Relaxed structures: HfZrTi2N4

In HfZrTi2N4, every Zr atom was replaced by V, Mo or Ta. Each began in the structure of HfZrTi2N4, and the atoms and the lattice relaxed within its symmetry.

HfVTi2N4 (Pmmm), relaxed in PBEsol:
{"group": "Pmmm", "cell": {"a": 3.015, "b": 4.273, "c": 6.018}, "sites": [["Hf", "1c", 0, 0, 0.5], ["N", "1e", 0, 0.5, 0], ["N", "1g", 0, 0.5, 0.5], ["N", "2s", 0.5, 0, 0.2394], ["Ti", "2t", 0.5, 0.5, 0.2347], ["V", "1a", 0, 0, 0]]}

HfMoTi2N4 (Pmmm), unstable to distortion according to a learned potential, relaxed in PBEsol:
{"group": "Pmmm", "cell": {"a": 3.051, "b": 4.324, "c": 6.093}, "sites": [["Hf", "1c", 0, 0, 0.5], ["Mo", "1a", 0, 0, 0], ["N", "1e", 0, 0.5, 0], ["N", "1g", 0, 0.5, 0.5], ["N", "2s", 0.5, 0, 0.2499], ["Ti", "2t", 0.5, 0.5, 0.2354]]}

HfTaTi2N4 (Pmmm), relaxed in PBEsol:
{"group": "Pmmm", "cell": {"a": 3.069, "b": 4.326, "c": 6.144}, "sites": [["Hf", "1c", 0, 0, 0.5], ["N", "1e", 0, 0.5, 0], ["N", "1g", 0, 0.5, 0.5], ["N", "2s", 0.5, 0, 0.2472], ["Ta", "1a", 0, 0, 0], ["Ti", "2t", 0.5, 0.5, 0.2445]]}

HfMoTi2N4 (Pmmm), held on the lattice of HfZrTi2N4, relaxed in r2SCAN:
{"group": "Pmmm", "cell": {"a": 3.128, "b": 4.413, "c": 6.26}, "sites": [["Hf", "1c", 0, 0, 0.5], ["Mo", "1a", 0, 0, 0], ["N", "1e", 0, 0.5, 0], ["N", "1g", 0, 0.5, 0.5], ["N", "2s", 0.5, 0, 0.2547], ["Ti", "2t", 0.5, 0.5, 0.2281]]}

HfMoTi2N4 (Pmmm), held on the lattice of HfZrTi2N4, relaxed in PBEsol:
{"group": "Pmmm", "cell": {"a": 3.107, "b": 4.385, "c": 6.217}, "sites": [["Hf", "1c", 0, 0, 0.5], ["Mo", "1a", 0, 0, 0], ["N", "1e", 0, 0.5, 0], ["N", "1g", 0, 0.5, 0.5], ["N", "2s", 0.5, 0, 0.2511], ["Ti", "2t", 0.5, 0.5, 0.2318]]}
